Relaxed structures: In6TeS2Se3

In a sheet of In6TeS2Se3, every In atom was replaced by Al or Ga. Each began in the structure of In6TeS2Se3, and the atoms and the in-plane lattice relaxed within its symmetry.

A sheet of Al6TeS2Se3, relaxed in PBE (VASP):
12
Lattice="0 6.5148 0 -5.642 -3.2574 0 0 0 18.1769" pbc="T T F"
Se -1.881 -1.086 6.487
Se -3.761 2.172 6.487
Se 0 2.172 6.6
Al -3.726 0.021 7.696
Al -1.916 3.278 7.696
Al 0 6.474 7.696
Al -3.64 0.07 10.282
Al -2.002 3.327 10.282
Al 0 6.375 10.282
S -1.881 -1.086 11.306
S -3.761 2.172 11.306
Te 0 2.172 11.642

A sheet of Ga6TeS2Se3, relaxed in PBE (VASP):
12
Lattice="0 6.579 0 -5.6975 -3.2895 0 0 0 18.0239" pbc="T T F"
Se -1.899 -1.096 6.478
Se -3.798 2.193 6.478
Se 0 2.193 6.541
Ga -3.778 0.012 7.681
Ga -1.919 3.301 7.681
Ga 0 6.556 7.681
Ga -3.71 0.051 10.15
Ga -1.987 3.34 10.15
Ga 0 6.477 10.15
S -1.899 -1.096 11.176
S -3.798 2.193 11.176
Te 0 2.193 11.54
